Relaxed structures: Fe2CoNi

In Fe2CoNi, every Ni atom was replaced by Mn or Pd. Each began in the structure of Fe2CoNi, and the atoms and the lattice relaxed within its symmetry.

Fe2CoPd (P4/mmm), spin-polarized, relaxed in PBEsol (Quantum ESPRESSO):
{"group": "P4/mmm", "cell": {"a": 2.695, "c": 6.676}, "sites": [["Co", "1d", 0.5, 0.5, 0.5], ["Fe", "2g", 0, 0, 0.2762], ["Pd", "1c", 0.5, 0.5, 0]]}

Fe2CoPd (P4/mmm), held on the lattice of Fe2CoNi, spin-polarized, relaxed in PBEsol (Quantum ESPRESSO):
{"group": "P4/mmm", "cell": {"a": 2.867, "c": 5.348}, "sites": [["Co", "1d", 0.5, 0.5, 0.5], ["Fe", "2g", 0, 0, 0.2753], ["Pd", "1c", 0.5, 0.5, 0]]}
